Crystal record: MnCo5 (Amm2)

This crystal was modelled from MnFe5 (Amm2) by replacing Fe by Ru, then replacing Ru by Co.

Structure relaxed by PBEsol in the program VASP. Also run on that structure: r2SCAN (VASP). Relaxed separately: the machine-learned potential SevenNet-l3i5.

Computing times, on virtual CPUs of a shared Intel Xeon server
Method | k-points | One run
PBEsol (VASP) | 13×9×13 | 2.9 min on 12 CPUs
r2SCAN (VASP) | 13×9×13 | 5.2 min on 12 CPUs
SevenNet-l3i5 | n/a | 1 s on 1 CPU
One run is the wall time to compute the 6-atom cell from scratch, at fixed geometry with those k-points, plus any analysis of its bands, orbitals and charges, which differs between methods.

The formation energy's elemental references include antiferromagnetic fcc Mn. The density of states is a broadened average over interpolated bands, and can be 20% or more from the value at the Fermi level itself. The spins were started parallel, and another order may lie lower.

The crystal is orthorhombic (Amm2). Its primitive cell in JSON:
{"lattice_angstrom": [[0.0, -2.4458, 0.0], [3.9123, 0.0, 0.0], [0.0, 1.2229, 6.3723]], "species": ["Mn", "Co", "Co", "Co", "Co", "Co"], "fractional": [[0.0004, 0.0, 0.0007], [0.6671, 0.0, 0.3342], [0.334, 0.0, 0.668], [0.8904, 0.5, 0.7808], [0.5573, 0.5, 0.1146], [0.2237, 0.5, 0.4474]]}

At 0 K, SevenNet-l3i5 finds no imaginary vibration in a supercell of 48 atoms. In PBEsol it is unstable against its elements.

Formation energy (eV/atom): SevenNet-l3i5 gives 0.035
Spin moment per atom (μB): r2SCAN gives 1.92
Volume per atom (Å³): SevenNet-l3i5 gives 10.54
Bulk modulus (GPa): SevenNet-l3i5 gives 106
Density of states within 0.4 eV of E_F (states/eV per atom): r2SCAN gives 1.02